Relaxed structures: HfZrRuCo

Films of HfZrRuCo with (110) faces were cut to different thicknesses. Each has the bulk's composition, and bare surfaces. The in-plane lattice was held at the bulk's, and all atoms relaxed.

The (110) surface of HfZrRuCo (F-43m), 4.5 Å film, spin-polarized, relaxed in r2SCAN (VASP):
8
Lattice="6.4418 0 0 0 4.5551 0 0 0 15.2489" pbc="T T F"
Zr 6.432 2.278 6.439
Hf 3.233 2.278 6.526
Ru 1.655 0 6.73
Co 4.784 0 6.751
Co 1.563 2.278 8.498
Ru 4.876 2.278 8.519
Hf 0.012 0 8.723
Zr 3.211 0 8.81

The (110) surface of HfZrRuCo (F-43m), 4.5 Å film, spin-polarized, relaxed in PBEsol (VASP):
8
Lattice="6.3609 0 0 0 4.4978 0 0 0 15.2489" pbc="T T F"
Hf 3.188 2.249 6.52
Zr 6.356 2.249 6.452
Ru 1.624 0 6.717
Co 4.734 0 6.81
Co 1.554 2.249 8.439
Ru 4.804 2.249 8.532
Hf 0.008 0 8.729
Zr 3.176 0 8.797

The (110) surface of HfZrRuCo (F-43m), 6.7 Å film, spin-polarized, relaxed in r2SCAN (VASP):
12
Lattice="6.4418 0 0 0 4.5551 0 0 0 17.4979" pbc="T T F"
Zr 0.002 2.278 6.426
Hf 3.221 2.278 6.49
Ru 1.624 0 6.641
Co 4.822 0 6.648
Hf 0.011 0 8.749
Zr 3.208 0 8.749
Co 1.594 2.278 8.749
Ru 4.837 2.278 8.749
Co 4.822 0 10.849
Ru 1.624 0 10.857
Hf 3.221 2.278 11.008
Zr 0.002 2.278 11.072

The (110) surface of HfZrRuCo (F-43m), 6.7 Å film, spin-polarized, relaxed in PBEsol (VASP):
12
Lattice="6.3609 0 0 0 4.4978 0 0 0 17.4979" pbc="T T F"
Zr 6.354 2.249 6.445
Hf 3.181 2.249 6.499
Ru 1.602 0 6.651
Co 4.76 0 6.738
Hf 0.014 0 8.749
Zr 3.173 0 8.749
Co 1.585 2.249 8.749
Ru 4.78 2.249 8.749
Ru 1.602 0 10.847
Co 4.76 0 10.76
Hf 3.181 2.249 10.999
Zr 6.354 2.249 11.052

The (110) surface of HfZrRuCo (F-43m), 9.0 Å film, spin-polarized, relaxed in r2SCAN (VASP):
16
Lattice="6.4418 0 0 0 4.5551 0 0 0 19.7468" pbc="T T F"
Zr 0.006 2.278 6.385
Hf 3.223 2.278 6.475
Ru 1.627 0 6.662
Co 4.816 0 6.664
Hf 0.003 0 8.71
Zr 3.214 0 8.748
Co 1.603 2.278 8.709
Ru 4.834 2.278 8.693
Co 4.824 0 11.037
Hf 3.224 2.278 11.037
Zr 6.435 2.278 10.999
Ru 1.614 0 11.054
Co 1.595 2.278 13.083
Ru 4.848 2.278 13.085
Hf 0.002 0 13.272
Zr 3.227 0 13.362

The (110) surface of HfZrRuCo (F-43m), 9.0 Å film, spin-polarized, relaxed in PBEsol (VASP):
16
Lattice="6.3609 0 0 0 4.4978 0 0 0 19.7468" pbc="T T F"
Zr 6.359 2.249 6.426
Hf 3.18 2.249 6.496
Ru 1.605 0 6.69
Co 4.754 0 6.773
Hf 0.007 0 8.724
Co 1.585 2.249 8.698
Ru 4.776 2.249 8.717
Zr 3.177 0 8.755
Ru 1.596 0 11.03
Co 4.765 0 11.049
Hf 3.187 2.249 11.023
Zr 6.358 2.249 10.991
Co 1.573 2.249 12.974
Ru 4.786 2.249 13.057
Hf 0 0 13.251
Zr 3.179 0 13.321
